TbFeAl (Amm2)

The starting structure is Materials Project mp-1217609.

VASP relaxed the atoms and the lattice in PBE, with PBE PAW potentials (Al, Fe_pv, Tb_3), a 520 eV cutoff, Gaussian smearing of 0.1 eV and 3×6×6 k-points along the computed cell's own vectors. The spins are collinear and spin–orbit coupling is left out, so no moment has an orbital part. An atom's moment is the part within a sphere round it, so the atoms' moments needn't add up to the cell's. In a test, such moments on V to Ni lay typically 0.2 to 0.4 μB from measured ordered moments. In a test, a search of spin orders like the one below ended with antiparallel spins for three in four known antiferromagnets, and with parallel ones for seven in eight ferromagnets.

Computing times, on virtual CPUs of a shared Intel Xeon server
Method | k-points | Work | Runs | Total CPU time
PBE (VASP) | 3×6×6 | 1 cell of 12 atoms, relaxed | 6 | 8.7 h
A total includes any relaxation, mostly from another method's geometry, and further runs for band edges, spin states, other properties or references, whose cells and meshes can differ.

The 4f electrons of Tb are frozen in the core, as in Tb³⁺, so no computed moment includes theirs. By Hund's rules the free ion has 9 μB, from spin and orbit together, and a crystal's field can lower that. The PBE formation energy is against the pure elements, each relaxed by the same method, and has no fitted corrections. In a test on known compounds, such values lay typically 0.05 eV per atom from measured enthalpies, and over 0.18 in one case of ten. It doesn't show whether the crystal is stable against other compounds.

The crystal is orthorhombic, Amm2 (No. 38), with a = 8.731 Å, b = 5.411 Å, c = 9.234 Å. These and the sites are of the conventional cell, and the computed one has 12 atoms.

Element | Site | Position | Spin moment in PBE, without the 4f electrons of Tb (μB)
Al | 4c | 0.2663, 0, 0.0045 | −0.02
Al | 4d | 0, 0.2475, 0.4128 | −0.01
Fe | 2a | 0, 0, 0.1654 | 2.12
Fe | 4e | 1/2, 0.2690, 0.0896 | 1.90
Fe | 2b | 1/2, 0, 0.8267 | 2.00
Tb | 4c | 0.1953, 0, 0.6662 | −0.18
Tb | 4c | 0.3241, 0, 0.3313 | −0.33

Property | Method and value
Net spin moment of the 12-atom cell, without the 4f electrons of Tb | PBE gives 6.50 μB
Formation energy | PBE gives −0.279 eV/atom
Volume | PBE gives 18.18 Å³ per atom

In PBE the state given has parallel spins, and no gap or one of under 0.1 eV. Its spins started with sizes of 3 μB on Fe. The crystal was first relaxed from a start with parallel spins, and two other patterns of signs were then tried at that geometry. The first state is the one given. The nearest other had antiparallel spins that cancel, and lay 7 meV per atom of Fe above it. So small a difference leaves the true order open. The relaxation kept the symmetry of the atoms and their starting spins. Any distortions of under 0.02 Å were then averaged out.